Relaxed structures: WMoS2Te2

Sheets with different numbers of (001) layers were taken from layered WMoS2Te2, stacked as in the bulk. Indices refer to the conventional cell of the ordered crystal (P2/m). On the hexagonal axes of the simpler crystal in which Mo and W aren't told apart, (001) is of the type {0001}. Each sheet stands free in vacuum, and its atoms and in-plane lattice relaxed.

WMoS2Te2 (P2/m), relaxed in rVV10 (our DFT code):
{"group": "P2/m", "cell": {"a": 5.896, "b": 3.403, "c": 13.411, "beta": 90.01}, "sites": [["Mo", "2m", 0.3314, 0, 0.2244], ["S", "2m", 0.3324, 0, 0.8874], ["S", "2n", 0.1656, 0.5, 0.1126], ["Te", "2m", 0.3336, 0, 0.6335], ["Te", "2n", 0.1668, 0.5, 0.3675], ["W", "2n", 0.1647, 0.5, 0.7775]]}

WMoS2Te2 (P2/m), relaxed in r2SCAN+D3(BJ) (our DFT code):
{"group": "P2/m", "cell": {"a": 5.797, "b": 3.346, "c": 13.301, "beta": 90.0}, "sites": [["Mo", "2m", 0.3316, 0, 0.7746], ["S", "2m", 0.3324, 0, 0.1141], ["S", "2n", 0.1656, 0.5, 0.8859], ["Te", "2m", 0.3337, 0, 0.3662], ["Te", "2n", 0.1668, 0.5, 0.6328], ["W", "2n", 0.1649, 0.5, 0.2237]]}

WMoS2Te2 (P2/m), relaxed in r2SCAN+D3(BJ)-ATM (our DFT code):
{"group": "P2/m", "cell": {"a": 5.808, "b": 3.352, "c": 13.44, "beta": 90.01}, "sites": [["Mo", "2m", 0.3313, 0, 0.2255], ["S", "2m", 0.3326, 0, 0.8846], ["S", "2n", 0.1653, 0.5, 0.1154], ["Te", "2m", 0.3338, 0, 0.6351], ["Te", "2n", 0.1666, 0.5, 0.3658], ["W", "2n", 0.1651, 0.5, 0.7762]]}

A sheet of WMoS2Te2 (P2/m), 1 layer, relaxed in HSE06+D3 (VASP):
6
Lattice="3.3142 0 0 0 5.7434 0 0 0 16.4197" pbc="T T F"
S 1.657 0.954 6.526
S 0 3.831 6.524
Mo 0 1.906 8.005
W 1.657 4.795 7.984
Te 1.657 0.96 9.885
Te 0 3.825 9.876

A sheet of WMoS2Te2 (P2/m), 1 layer, relaxed in rVV10 (our DFT code):
6
Lattice="3.3999 0 0 0 5.8912 0 0 0 16.4197" pbc="T T F"
S 1.7 0.976 6.5
S 0 3.932 6.499
Mo 0 1.953 8
W 1.7 4.92 7.975
Te 1.7 0.982 9.919
Te 0 3.925 9.906

A sheet of WMoS2Te2 (P2/m), 1 layer, relaxed in r2SCAN+D3(BJ) (our DFT code):
6
Lattice="3.3501 0 0 0 5.8048 0 0 0 16.4197" pbc="T T F"
S 1.675 0.961 6.523
S 0 3.875 6.523
Mo 0 1.925 8.004
W 1.675 4.847 7.982
Te 1.675 0.968 9.89
Te 0 3.868 9.877

A sheet of WMoS2Te2 (P2/m), 2 layers, relaxed in HSE06+D3 (VASP):
12
Lattice="3.3122 0 0 0 5.7373 0 0 0 23.388" pbc="T T F"
S 1.656 0.953 6.563
S 0 3.827 6.561
Mo 0 1.903 8.042
W 1.656 4.79 8.021
Te 1.656 0.959 9.923
Te 0 3.821 9.914
Te 0 1.915 13.474
Te 1.656 4.777 13.465
Mo 0 3.833 15.346
W 1.656 0.946 15.367
S 0 1.909 16.827
S 1.656 4.783 16.825

A sheet of WMoS2Te2 (P2/m), 2 layers, relaxed in rVV10 (our DFT code):
12
Lattice="3.4009 0 0 0 5.893 0 0 0 23.388" pbc="T T F"
S 1.7 0.976 6.492
S 0 3.933 6.492
Mo 0 1.953 7.992
W 1.7 4.922 7.967
Te 1.7 0.982 9.914
Te 0 3.927 9.899
Te 0 1.965 13.489
Te 1.7 4.909 13.474
W 1.7 0.97 15.421
Mo 0 3.939 15.396
S 0 1.958 16.896
S 1.7 4.915 16.896

A sheet of WMoS2Te2 (P2/m), 2 layers, relaxed in r2SCAN+D3(BJ) (our DFT code):
12
Lattice="3.3471 0 0 0 5.7997 0 0 0 23.388" pbc="T T F"
S 1.674 0.96 6.549
S 0 3.872 6.55
Mo 0 1.923 8.031
W 1.674 4.843 8.009
Te 1.674 0.967 9.919
Te 0 3.864 9.906
Te 0 1.934 13.482
Te 1.674 4.832 13.469
W 1.674 0.955 15.379
Mo 0 3.876 15.357
S 0 1.927 16.838
S 1.674 4.838 16.839

A sheet of WMoS2Te2 (P2/m), 3 layers, relaxed in HSE06+D3 (VASP):
18
Lattice="3.3118 0 0 0 5.7386 0 0 0 29.8245" pbc="T T F"
S 1.656 0.953 6.562
S 0 3.827 6.56
Mo 0 1.904 8.041
W 1.656 4.791 8.02
Te 1.656 0.959 9.922
Te 0 3.821 9.913
Te 1.656 4.778 13.443
Te 0 1.916 13.452
W 1.656 0.946 15.344
Mo 0 3.833 15.323
S 0 1.909 16.802
S 1.656 4.784 16.799
S 1.656 0.953 19.957
S 0 3.827 19.954
Mo 0 1.903 21.434
W 1.656 4.79 21.413
Te 1.656 0.958 23.314
Te 0 3.821 23.305

A sheet of WMoS2Te2 (P2/m), 3 layers, relaxed in rVV10 (our DFT code):
18
Lattice="3.4016 0 0 0 5.8942 0 0 0 29.8245" pbc="T T F"
S 1.701 0.976 6.491
S 0 3.934 6.491
Mo 0 1.953 7.99
W 1.701 4.922 7.965
Te 1.701 0.982 9.912
Te 0 3.927 9.897
Te 0 1.965 13.483
Te 1.701 4.91 13.469
W 1.701 0.97 15.415
Mo 0 3.94 15.389
S 0 1.958 16.889
S 1.701 4.917 16.889
S 1.701 0.976 19.913
S 0 3.934 19.913
Mo 0 1.953 21.413
W 1.701 4.922 21.388
Te 1.701 0.982 23.331
Te 0 3.927 23.318

A sheet of WMoS2Te2 (P2/m), 3 layers, relaxed in r2SCAN+D3(BJ) (our DFT code):
18
Lattice="3.3474 0 0 0 5.7998 0 0 0 29.8245" pbc="T T F"
S 1.674 0.96 6.571
S 0 3.871 6.571
W 1.674 4.843 8.03
Mo 0 1.922 8.052
Te 1.674 0.966 9.94
Te 0 3.864 9.927
Te 0 1.934 13.497
Te 1.674 4.831 13.484
W 1.674 0.955 15.393
Mo 0 3.876 15.37
S 0 1.927 16.849
S 1.674 4.838 16.85
S 1.674 0.96 19.893
S 0 3.872 19.894
Mo 0 1.922 21.374
W 1.674 4.843 21.352
Te 0 3.864 23.247
Te 1.674 0.967 23.26

A sheet of WMoS2Te2 (P2/m), 3 layers, relaxed in r2SCAN+D3(BJ)-ATM (our DFT code):
18
Lattice="3.3519 0 0 0 5.8082 0 0 0 29.8245" pbc="T T F"
S 1.676 0.961 6.513
S 0 3.877 6.513
Mo 0 1.925 7.993
W 1.676 4.85 7.971
Te 1.676 0.968 9.88
Te 0 3.869 9.867
Te 0 1.937 13.498
Te 1.676 4.839 13.485
W 1.676 0.956 15.393
Mo 0 3.882 15.371
S 0 1.929 16.85
S 1.676 4.845 16.85
S 1.676 0.961 19.953
S 0 3.877 19.953
Mo 0 1.925 21.433
W 1.676 4.849 21.41
Te 1.676 0.968 23.317
Te 0 3.869 23.305
